Relaxed structures: Ni3InAl2

In Ni3InAl2, every Ni atom was replaced by Cu, Ir or Au. Each began in the structure of Ni3InAl2, and the atoms and the lattice relaxed within its symmetry.

Ni3InAl2 (P4/mmm), relaxed in optB88-vdW (VASP):
{"group": "P4/mmm", "cell": {"a": 2.955, "c": 9.097}, "sites": [["Al", "2h", 0.5, 0.5, 0.1555], ["In", "1d", 0.5, 0.5, 0.5], ["Ni", "1a", 0, 0, 0], ["Ni", "2g", 0, 0, 0.2994]]}

Ni3InAl2 (P4/mmm), relaxed in SCAN+rVV10 (VASP):
{"group": "P4/mmm", "cell": {"a": 2.905, "c": 8.947}, "sites": [["Al", "2h", 0.5, 0.5, 0.1563], ["In", "1d", 0.5, 0.5, 0.5], ["Ni", "1a", 0, 0, 0], ["Ni", "2g", 0, 0, 0.3005]]}

Ni3InAl2 (P4/mmm), relaxed in HSE12s (our DFT code):
{"group": "P4/mmm", "cell": {"a": 2.93, "c": 8.929}, "sites": [["Al", "2h", 0.5, 0.5, 0.1569], ["In", "1d", 0.5, 0.5, 0.5], ["Ni", "1a", 0, 0, 0], ["Ni", "2g", 0, 0, 0.301]]}

Ni3InAl2 (P4/mmm), relaxed in HSE06 (our DFT code):
{"group": "P4/mmm", "cell": {"a": 2.936, "c": 8.966}, "sites": [["Al", "2h", 0.5, 0.5, 0.1565], ["In", "1d", 0.5, 0.5, 0.5], ["Ni", "1a", 0, 0, 0], ["Ni", "2g", 0, 0, 0.3008]]}

Cu3InAl2 (P4/mmm), unstable to distortion according to a learned potential, relaxed in PBEsol (our DFT code):
{"group": "P4/mmm", "cell": {"a": 2.962, "c": 9.738}, "sites": [["Al", "2h", 0.5, 0.5, 0.1534], ["Cu", "1a", 0, 0, 0], ["Cu", "2g", 0, 0, 0.3004], ["In", "1d", 0.5, 0.5, 0.5]]}

Cu3InAl2 (P4/mmm), unstable to distortion according to a learned potential, relaxed in optB88-vdW (VASP) (doubtful: it relaxed to a cell whose proportions differ from the given one's by over 8%):
{"group": "P4/mmm", "cell": {"a": 2.942, "c": 10.454}, "sites": [["Al", "2h", 0.5, 0.5, 0.1526], ["Cu", "1a", 0, 0, 0], ["Cu", "2g", 0, 0, 0.2959], ["In", "1d", 0.5, 0.5, 0.5]]}

Cu3InAl2 (P4/mmm), unstable to distortion according to a learned potential, relaxed in r2SCAN+rVV10 (our DFT code):
{"group": "P4/mmm", "cell": {"a": 2.967, "c": 9.659}, "sites": [["Al", "2h", 0.5, 0.5, 0.1528], ["Cu", "1a", 0, 0, 0], ["Cu", "2g", 0, 0, 0.3008], ["In", "1d", 0.5, 0.5, 0.5]]}

Cu3InAl2 (P4/mmm), unstable to distortion according to a learned potential, relaxed in HSE12s (our DFT code):
{"group": "P4/mmm", "cell": {"a": 2.99, "c": 10.021}, "sites": [["Al", "2h", 0.5, 0.5, 0.1509], ["Cu", "1a", 0, 0, 0], ["Cu", "2g", 0, 0, 0.2983], ["In", "1d", 0.5, 0.5, 0.5]]}

Cu3InAl2 (P4/mmm), unstable to distortion according to a learned potential, relaxed in HSE06 (our DFT code):
{"group": "P4/mmm", "cell": {"a": 2.99, "c": 9.941}, "sites": [["Al", "2h", 0.5, 0.5, 0.1508], ["Cu", "1a", 0, 0, 0], ["Cu", "2g", 0, 0, 0.2975], ["In", "1d", 0.5, 0.5, 0.5]]}

Ir3InAl2 (P4/mmm), relaxed in PBEsol (our DFT code):
{"group": "P4/mmm", "cell": {"a": 2.969, "c": 9.842}, "sites": [["Al", "2h", 0.5, 0.5, 0.157], ["In", "1d", 0.5, 0.5, 0.5], ["Ir", "1a", 0, 0, 0], ["Ir", "2g", 0, 0, 0.3048]]}

Ir3InAl2 (P4/mmm), relaxed in optB88-vdW (VASP):
{"group": "P4/mmm", "cell": {"a": 2.999, "c": 9.986}, "sites": [["Al", "2h", 0.5, 0.5, 0.1567], ["In", "1d", 0.5, 0.5, 0.5], ["Ir", "1a", 0, 0, 0], ["Ir", "2g", 0, 0, 0.3032]]}

Ir3InAl2 (P4/mmm), relaxed in SCAN+rVV10 (VASP):
{"group": "P4/mmm", "cell": {"a": 2.95, "c": 9.726}, "sites": [["Al", "2h", 0.5, 0.5, 0.1563], ["In", "1d", 0.5, 0.5, 0.5], ["Ir", "1a", 0, 0, 0], ["Ir", "2g", 0, 0, 0.3039]]}

Ir3InAl2 (P4/mmm), relaxed in r2SCAN+rVV10 (our DFT code):
{"group": "P4/mmm", "cell": {"a": 2.971, "c": 9.815}, "sites": [["Al", "2h", 0.5, 0.5, 0.1569], ["In", "1d", 0.5, 0.5, 0.5], ["Ir", "1a", 0, 0, 0], ["Ir", "2g", 0, 0, 0.3045]]}

Ir3InAl2 (P4/mmm), relaxed in HSE12s (our DFT code):
{"group": "P4/mmm", "cell": {"a": 2.968, "c": 9.761}, "sites": [["Al", "2h", 0.5, 0.5, 0.1567], ["In", "1d", 0.5, 0.5, 0.5], ["Ir", "1a", 0, 0, 0], ["Ir", "2g", 0, 0, 0.3027]]}

Ir3InAl2 (P4/mmm), relaxed in HSE06 (our DFT code):
{"group": "P4/mmm", "cell": {"a": 2.976, "c": 9.786}, "sites": [["Al", "2h", 0.5, 0.5, 0.1567], ["In", "1d", 0.5, 0.5, 0.5], ["Ir", "1a", 0, 0, 0], ["Ir", "2g", 0, 0, 0.3031]]}

Au3InAl2 (P4/mmm), unstable to distortion according to a learned potential, relaxed in PBEsol (our DFT code):
{"group": "P4/mmm", "cell": {"a": 3.095, "c": 10.971}, "sites": [["Al", "2h", 0.5, 0.5, 0.1558], ["Au", "1a", 0, 0, 0], ["Au", "2g", 0, 0, 0.2966], ["In", "1d", 0.5, 0.5, 0.5]]}

Au3InAl2 (P4/mmm), unstable to distortion according to a learned potential, relaxed in optB88-vdW (VASP):
{"group": "P4/mmm", "cell": {"a": 3.167, "c": 11.168}, "sites": [["Al", "2h", 0.5, 0.5, 0.1544], ["Au", "1a", 0, 0, 0], ["Au", "2g", 0, 0, 0.288], ["In", "1d", 0.5, 0.5, 0.5]]}

Au3InAl2 (P4/mmm), unstable to distortion according to a learned potential, relaxed in r2SCAN+rVV10 (our DFT code):
{"group": "P4/mmm", "cell": {"a": 3.046, "c": 11.39}, "sites": [["Al", "2h", 0.5, 0.5, 0.1536], ["Au", "1a", 0, 0, 0], ["Au", "2g", 0, 0, 0.2929], ["In", "1d", 0.5, 0.5, 0.5]]}

Au3InAl2 (P4/mmm), unstable to distortion according to a learned potential, relaxed in HSE12s (our DFT code):
{"group": "P4/mmm", "cell": {"a": 3.083, "c": 11.396}, "sites": [["Al", "2h", 0.5, 0.5, 0.1527], ["Au", "1a", 0, 0, 0], ["Au", "2g", 0, 0, 0.2898], ["In", "1d", 0.5, 0.5, 0.5]]}

Au3InAl2 (P4/mmm), unstable to distortion according to a learned potential, relaxed in HSE06 (our DFT code):
{"group": "P4/mmm", "cell": {"a": 3.084, "c": 11.396}, "sites": [["Al", "2h", 0.5, 0.5, 0.1525], ["Au", "1a", 0, 0, 0], ["Au", "2g", 0, 0, 0.289], ["In", "1d", 0.5, 0.5, 0.5]]}

Ir3InAl2 (P4/mmm), held on the lattice of Ni3InAl2, relaxed in r2SCAN (our DFT code):
{"group": "P4/mmm", "cell": {"a": 2.926, "c": 9.014}, "sites": [["Al", "2h", 0.5, 0.5, 0.1581], ["In", "1d", 0.5, 0.5, 0.5], ["Ir", "1a", 0, 0, 0], ["Ir", "2g", 0, 0, 0.3096]]}

Ir3InAl2 (P4/mmm), held on the lattice of Ni3InAl2, relaxed in PBEsol (our DFT code):
{"group": "P4/mmm", "cell": {"a": 2.923, "c": 8.979}, "sites": [["Al", "2h", 0.5, 0.5, 0.1582], ["In", "1d", 0.5, 0.5, 0.5], ["Ir", "1a", 0, 0, 0], ["Ir", "2g", 0, 0, 0.3101]]}

Ir3InAl2 (P4/mmm), held on the lattice of Ni3InAl2, relaxed in optB88-vdW (VASP):
{"group": "P4/mmm", "cell": {"a": 2.955, "c": 9.098}, "sites": [["Al", "2h", 0.5, 0.5, 0.158], ["In", "1d", 0.5, 0.5, 0.5], ["Ir", "1a", 0, 0, 0], ["Ir", "2g", 0, 0, 0.309]]}

Ir3InAl2 (P4/mmm), held on the lattice of Ni3InAl2, relaxed in r2SCAN+rVV10 (our DFT code):
{"group": "P4/mmm", "cell": {"a": 2.918, "c": 8.984}, "sites": [["Al", "2h", 0.5, 0.5, 0.1581], ["In", "1d", 0.5, 0.5, 0.5], ["Ir", "1a", 0, 0, 0], ["Ir", "2g", 0, 0, 0.3099]]}

Ir3InAl2 (P4/mmm), held on the lattice of Ni3InAl2, relaxed in HSE12s (our DFT code):
{"group": "P4/mmm", "cell": {"a": 2.93, "c": 8.928}, "sites": [["Al", "2h", 0.5, 0.5, 0.1583], ["In", "1d", 0.5, 0.5, 0.5], ["Ir", "1a", 0, 0, 0], ["Ir", "2g", 0, 0, 0.3101]]}

Ir3InAl2 (P4/mmm), held on the lattice of Ni3InAl2, relaxed in HSE06 (our DFT code):
{"group": "P4/mmm", "cell": {"a": 2.936, "c": 8.966}, "sites": [["Al", "2h", 0.5, 0.5, 0.1583], ["In", "1d", 0.5, 0.5, 0.5], ["Ir", "1a", 0, 0, 0], ["Ir", "2g", 0, 0, 0.3101]]}
